Relaxed structures: W2Rh2CoAl5

The Co and Rh atoms of W2Rh2CoAl5 were arranged in different patterns on the sites that they share. All patterns used one cell of 20 atoms with 6 of these sites, and the atoms and the lattice relaxed.

W2Rh2CoAl5 (P-1), C2/m order, relaxed in r2SCAN:
{"group": "P-1", "cell": {"a": 4.219, "b": 5.252, "c": 6.86, "alpha": 106.27, "beta": 107.89, "gamma": 90.01}, "sites": [["Al", "1c", 0, 0.5, 0], ["Al", "2i", 0.1898, 0.3328, 0.3798], ["Al", "2i", 0.4177, 0.1002, 0.8345], ["Co", "1a", 0, 0, 0], ["Rh", "2i", 0.3994, 0.588, 0.7981], ["W", "2i", 0.2081, 0.8563, 0.4181]]}

W2Rh2CoAl5 (P-1), C2/m order, relaxed in PBEsol:
{"group": "P-1", "cell": {"a": 4.213, "b": 5.246, "c": 6.824, "alpha": 73.99, "beta": 72.04, "gamma": 90.0}, "sites": [["Al", "1c", 0, 0.5, 0], ["Al", "2i", 0.1904, 0.3321, 0.6194], ["Al", "2i", 0.4177, 0.1005, 0.166], ["Co", "1a", 0, 0, 0], ["Rh", "2i", 0.3989, 0.5867, 0.2025], ["W", "2i", 0.2078, 0.8556, 0.582]]}

W2Rh2CoAl5 (P1), Cm order, relaxed in r2SCAN:
20
Lattice="-1.4755 4.2194 5.0509 -1.475 -4.2187 5.0505 6.5044 -2.1099 -0.0379" pbc="T T T"
Rh 6.501 -2.11 -0.037
Al 2.069 0 1.715
Rh 0.714 -2.109 2.06
Al 5.72 -2.11 2.49
Co 4.314 -0.001 2.956
Al 3.069 -2.11 3.321
W 1.478 -4.217 4.303
W 1.478 0.002 4.304
Al -0.25 -2.108 4.448
Al -0.251 2.111 4.448
Rh 5.026 -2.11 5.014
Al 3.757 -4.22 5.598
Al 3.756 -0.001 5.598
W 2.068 -2.112 5.748
W 2.068 2.108 5.748
Al 0.593 0 6.765
Rh -0.762 -2.108 7.111
Al 4.245 -2.109 7.54
Co 2.839 0 8.007
Al 1.594 -2.109 8.372

W2Rh2CoAl5 (P1), Cm order, relaxed in PBEsol:
20
Lattice="-1.4621 4.2131 5.0476 -1.4615 -4.2128 5.0476 6.4721 -2.107 -0.03" pbc="T T T"
Rh -0.002 0 0.01
Al 2.066 0 1.711
Rh 0.718 -2.106 2.059
Al 5.694 -2.107 2.498
Co 4.291 -0.001 2.959
Al 3.055 -2.106 3.327
W 1.479 -4.211 4.299
W 1.479 0.002 4.299
Al -0.242 -2.105 4.441
Al -0.242 2.108 4.441
Rh -1.464 0 5.057
Al 3.739 -4.214 5.608
Al 3.739 -0.001 5.608
W 2.061 -2.109 5.748
W 2.061 2.104 5.748
Al 0.604 0 6.758
Rh -0.744 -2.106 7.107
Al 4.232 -2.107 7.546
Co 2.83 -0.001 8.007
Al 1.593 -2.106 8.374

W2Rh2CoAl5 (P1), P1 order, relaxed in PBEsol:
20
Lattice="-1.4753 4.2119 5.0324 -1.4726 -4.2139 5.0349 6.4855 -2.1085 -0.041" pbc="T T T"
Co 6.481 -2.11 -0.036
Al 1.976 0.004 1.659
Rh 0.716 -2.118 2.06
Al 5.74 -2.134 2.453
Rh 4.29 -0.004 2.925
Al 3.035 -2.152 3.316
W 1.448 -4.205 4.287
W 1.474 0.003 4.286
Al -0.261 -2.137 4.464
Al -0.244 2.141 4.489
Rh -1.472 -0.003 5.039
Al 3.776 -4.256 5.498
Al 3.754 0.023 5.573
W 2.064 -2.116 5.733
W 2.076 2.094 5.733
Al 0.591 -0.01 6.731
Rh -0.77 -2.095 7.1
Al 4.232 -2.08 7.54
Co 2.839 0.002 7.967
Al 1.589 -2.06 8.371

W2Rh2CoAl5 (P-1), P-1 order, relaxed in PBEsol:
{"group": "P-1", "cell": {"a": 6.731, "b": 6.732, "c": 6.809, "alpha": 89.05, "beta": 66.18, "gamma": 77.47}, "sites": [["Al", "2i", 0.2387, 0.6553, 0.8308], ["Al", "2i", 0.2406, 0.4218, 0.3835], ["Al", "2i", 0.2556, 0.2435, 0.0012], ["Al", "2i", 0.2717, 0.0682, 0.6108], ["Al", "2i", 0.2728, 0.8561, 0.163], ["Co", "2i", 0.4959, 0.0959, 0.2038], ["Rh", "1a", 0, 0, 0], ["Rh", "1e", 0.5, 0.5, 0], ["Rh", "2i", 0.0062, 0.4034, 0.7968], ["W", "2i", 0.0345, 0.822, 0.575], ["W", "2i", 0.4667, 0.6782, 0.4195]]}
